Tetragonal Cr2Nb2C3 from first principles

The starting structure is that of Nb4N3 (I4/mmm), with N replaced by C and half of the Nb replaced by Cr in one ordered arrangement.

Method
PBEsol: plane-wave DFT (VASP), gave the structure
PET-OMat-S: machine-learned potential, relaxed for itself
SCAN: meta-GGA DFT (VASP), relaxed for itself

Computing times, on virtual CPUs of a shared server
Method | k-points | One run
PBEsol (VASP) | 12×12×12 | 3 min on 8 CPUs
SCAN (VASP) | 12×12×12 | 3.7 min on 16 CPUs
PET-OMat-S | n/a | under 1 s on 1 CPU
One run is the wall time to compute the 7-atom cell from scratch, at fixed geometry with those k-points, plus any analysis of its bands, orbitals and charges, which differs between methods.

A machine-learned potential finds that this structure, once disturbed, distorts and gains at least 5 meV per atom. The formation energy's elemental references include diamond-cubic C. Bulk Cr2Nb2C3 was computed with parallel spins. At its relaxed geometry under PBEsol, the lower of two antiparallel starts ends within 15 meV per magnetic atom, so the true order is left open.

Properties
Formation energy (eV/atom): PBEsol gives −0.114, PET-OMat-S gives −0.093
Spin moment per atom (μB): PBEsol gives 0.15, SCAN gives 0.52
Volume per atom (Å³): PBEsol gives 10.75, PET-OMat-S gives 11.18
Bulk modulus (GPa): PET-OMat-S gives 225

It has no band gap in PBEsol, and the states at the Fermi level are mainly Cr d and Nb d.

Stability
At 0 K, PET-OMat-S finds it unstable, with imaginary vibration in a supercell of 56 atoms (down to 115i cm⁻¹).

Structure
The crystal is tetragonal (I4/mmm). Its primitive cell in JSON:
{"lattice_angstrom": [[2.095, -2.095, 4.2874], [-2.095, 2.095, 4.2874], [-2.095, -2.095, -4.2874]], "species": ["C", "C", "C", "Cr", "Cr", "Nb", "Nb"], "fractional": [[0.25, 0.75, 0.5], [0.75, 0.25, 0.5], [0.0, 0.0, 0.0], [0.77, 0.77, 0.0], [0.23, 0.23, 0.0], [0.0, 0.5, 0.5], [0.5, 0.0, 0.5]]}